Computed properties of YTaIBr7 (P1)

YTaIBr7 was derived from LuTaCl8 (P2; itself made from HfCl4 by substitution) by replacing Lu by Y, then replacing 87.5% of the Cl by Br in an ordered pattern, then replacing Cl by I.

Method
GPAW relaxed the cell in PBE+D3(BJ), with GPAW's PBE PAW data sets, plane waves to 600 eV, Gaussian smearing of 0.02 eV, D3(BJ) dispersion. That geometry also served for the hybrid r2SCANh (VASP). A copy was also relaxed with the machine-learned potential SevenNet-l3i5+D3(BJ).

Computing times, on virtual CPUs of a shared server
Method | k-points | One run
PBE+D3(BJ) (GPAW) | 4×3×4 | 4.5 min on 2 CPUs
r2SCAN+rVV10 (VASP) | 4×3×4 | not given
r2SCANh (VASP) | 2×2×2 | not given
SevenNet-l3i5+D3(BJ) | n/a | under 1 s on 1 CPU
One run is the wall time to compute the 10-atom cell from scratch, at fixed geometry with those k-points, plus any analysis of its bands, orbitals and charges, which differs between methods.

Spin-orbit coupling is left out of the properties listed below, though the crystal holds I. The formation energy's elemental references include the Br2 molecule and the I2 molecule.

Structure
The crystal is triclinic (P1). Its primitive cell in fractional coordinates:
a, b, c = 6.681, 7.789, 6.756 Å; α, β, γ = 90.08°, 106.85°, 90.7°
Br 0.2807 0.5948 0.2717
Br 0.7163 0.602 0.7272
Br 0.7757 0.8899 0.2118
Br 0.2311 0.8745 0.7846
Br 0.726 0.1384 0.7276
Br 0.2873 0.1325 0.2659
Br 0.7434 0.3818 0.2689
I 0.2448 0.3639 0.75
Y 0.9933 0.6797 0.4914
Ta 0.5014 0.3426 0.5009

Properties
Method | Band gap (eV) | Formation energy (eV/atom) | Volume per atom (Å³) | Bulk modulus (GPa)
PBE+D3(BJ) | 1.24 | −1.457 | 33.64 | n/a
r2SCANh | 2.06 | n/a | n/a | n/a
SevenNet-l3i5+D3(BJ) | n/a | −1.429 | 33.40 | 12

In PBE+D3(BJ) the gap is indirect; the valence edge is mainly Br p; the conduction edge is mainly Ta d.

Stability
At 0 K, SevenNet-l3i5+D3(BJ) finds no imaginary vibration in a supercell of 80 atoms.